Trigonal LiBe2BO3F2 from first principles

This crystal was derived from KBe2BO3F2 (R32) by replacing K by Li.

The geometry is from PBEsol (VASP, 520 eV cutoff) under symmetry constraints. Single-point runs followed with G0W0@PBE (VASP). Values from the machine-learned potential SevenNet-l3i5 follow a separate relaxation.

Computing times, on virtual CPUs of a shared server
Method | k-points | One run
PBEsol (VASP) | 6×6×6 | not given
r2SCAN+D3(BJ) (GPAW) | 6×6×6 | 1.8 min on 6 CPUs
HSE06@PBE (GPAW) | 4×4×4 | 2.4 min on 2 CPUs
G0W0@PBE (VASP) | 3×3×3 | not given
SevenNet-l3i5 | n/a | 1 s on 1 CPU
One run is the wall time to compute the 9-atom cell from scratch, at fixed geometry with those k-points, plus any analysis of its bands, orbitals and charges, which differs between methods.

The cell's proportions changed by 25% as it relaxed. A machine-learned potential finds that this structure, once disturbed, distorts and gains at least 86 meV per atom. Relaxed with PBEsol (Quantum ESPRESSO) in place of PBEsol (VASP), this cell has proportions that differ by 2%, so its geometry is uncertain. The G0W0@PBE gap is rough, as its k-mesh is coarse.

The crystal is trigonal (R32). Its primitive cell in extended XYZ format, in Å:
9
Lattice="2.2024 3.8146 0 4.4047 0 0 2.2024 -1.2715 -4.9851" pbc="T T T"
Be 4.405 2.543 -1.895
Be 4.405 0 -3.091
B 2.202 1.272 -2.493
O 2.89 0.081 -2.493
O 2.89 2.462 -2.493
O 5.232 1.272 -2.493
F 4.405 2.543 -0.381
F 4.405 0 -4.604
Li 0 0 0

Property | Method and value
Band gap (eV) | PBEsol gives 6.19, G0W0@PBE gives 9.29
Formation energy (eV/atom) | PBEsol gives −2.756, SevenNet-l3i5 gives −2.742
Volume per atom (Å³) | PBEsol gives 9.31, SevenNet-l3i5 gives 10.08
Harmonic-mean electron mass (m_e) | PBEsol gives 0.658
Harmonic-mean hole mass (m_e) | PBEsol gives 2.21
Long-wavelength refractive index | PBEsol gives 1.56

In PBEsol the gap is direct; the valence edge is mainly O p and F p. In Quantum ESPRESSO, PBEsol gives a volume per atom of 9.51 Å³.

At 0 K, PBEsol finds it unstable, with imaginary vibration at the zone centre (down to 240i cm⁻¹).